Monoclinic Sn2GePb from first principles

Sn2GePb was built from Sn2GeSi (Pm; itself made from Ge by substitution) by replacing Si by Pb.

How was it computed?
PBE: plane-wave DFT (GPAW), gave the structure
PET-OMat-S: machine-learned potential, relaxed for itself

Computing times, on virtual CPUs of a shared server
Method | k-points | One run
PBE (GPAW) | 4×7×3 | 3.3 min on 8 CPUs
PET-OMat-S | n/a | under 1 s on 1 CPU
One run is the wall time to compute the 12-atom cell from scratch, at fixed geometry with those k-points, plus any analysis of its bands, orbitals and charges, which differs between methods.

The density of states is a broadened average over interpolated bands, and can be 20% or more from the value at the Fermi level itself.

Where are the atoms?
The crystal is monoclinic (Pm). Its primitive cell in POSCAR format:
Sn2GePb
1.0
0 8.0108 0.0058
4.5874 0 0
0 -0.0529 -11.3464
Pb Ge Sn
3 3 6
Direct
0.3462 0 0.3429
0.5021 0.5 0.99
0.8371 0.5 0.1007
0.6883 0 0.4126
0.9967 0 0.7514
0.8234 0.5 0.3455
0.9966 0 0.9904
0.3257 0 0.0838
0.6844 0 0.6528
0.1454 0.5 0.4223
0.1511 0.5 0.6748
0.503 0.5 0.7329

What does the calculation predict?
Property | Method and value
Formation energy (eV/atom) | PBE gives 0.130, PET-OMat-S gives 0.142
Volume per atom (Å³) | PBE gives 34.75, PET-OMat-S gives 34.95
Density of states within 0.4 eV of E_F (states/eV per atom) | PBE gives 0.21

It has no band gap in PBE, and the states at the Fermi level are mainly Sn p and Pb p. Local-orbital LDA in the program CP2K disagrees on the volume per atom, giving 31.03 Å³.

What is known of its stability?
At 0 K, PET-OMat-S finds a vibration that is very soft or unstable. In PBE it is unstable against its elements.